Monoclinic Zr2WTiO8 from first principles

This crystal was built from Hf2WTiO8 (Pm; itself made from TiO2 by substitution) by replacing Hf by Zr.

Method
The geometry is from PBEsol (VASP, 520 eV cutoff) under symmetry constraints. Single-point runs followed with r2SCAN+rVV10 (VASP). Values from the machine-learned potential SevenNet-l3i5 follow a separate relaxation.

Computing times, on virtual CPUs of a shared server
Method | k-points | One run
PBEsol (VASP) | 6×10×3 | 7.1 min on 6 CPUs
r2SCAN+rVV10 (VASP) | 6×10×3 | 42 min on 8 CPUs
SevenNet-l3i5 | n/a | under 1 s on 1 CPU
One run is the wall time to compute the 12-atom cell from scratch, at fixed geometry with those k-points, plus any analysis of its bands, orbitals and charges, which differs between methods.

A machine-learned potential finds that this structure, once disturbed, distorts and gains at least 6 meV per atom. The last PBEsol run on this cell left a force of 0.39 eV/Å and a stress of 1.1 GPa, so it isn't at rest in the electronic state that this run found. PBEsol often misses the gap of magnetic compounds like this one. The spins were started parallel, and another order may lie lower.

Structure
The crystal is monoclinic (Pm). Its primitive cell in POSCAR format:
Zr2WTiO8
1.0
0 4.784 -0.0009
3.103 0 0
0 0.0866 -9.5656
O Ti Zr W
8 1 2 1
Direct
0.7037 0.5 0.3579
0.8038 0 0.0954
0.1821 0 0.4125
0.3046 0.5 0.1551
0.6898 0.5 0.842
0.7981 0 0.6018
0.2086 0 0.8901
0.2962 0.5 0.6478
0.0032 0.5 0.5006
0.5012 0 0.2602
0.0053 0.5 0.9978
0.5033 0 0.7388

Properties
Property | Method and value
Formation energy (eV/atom) | PBEsol gives −2.939
Spin moment per atom (μB) | PBEsol gives 0.00, r2SCAN+rVV10 gives 0.17
Volume per atom (Å³) | PBEsol gives 11.83, SevenNet-l3i5 gives 12.43

It has no band gap in PBEsol, and the states at the Fermi level are mainly W d and Ti d. In GPAW, PBEsol converged to another spin state.

Stability
At 0 K, SevenNet-l3i5 finds it unstable, with imaginary vibration at the zone centre (down to 200i cm⁻¹).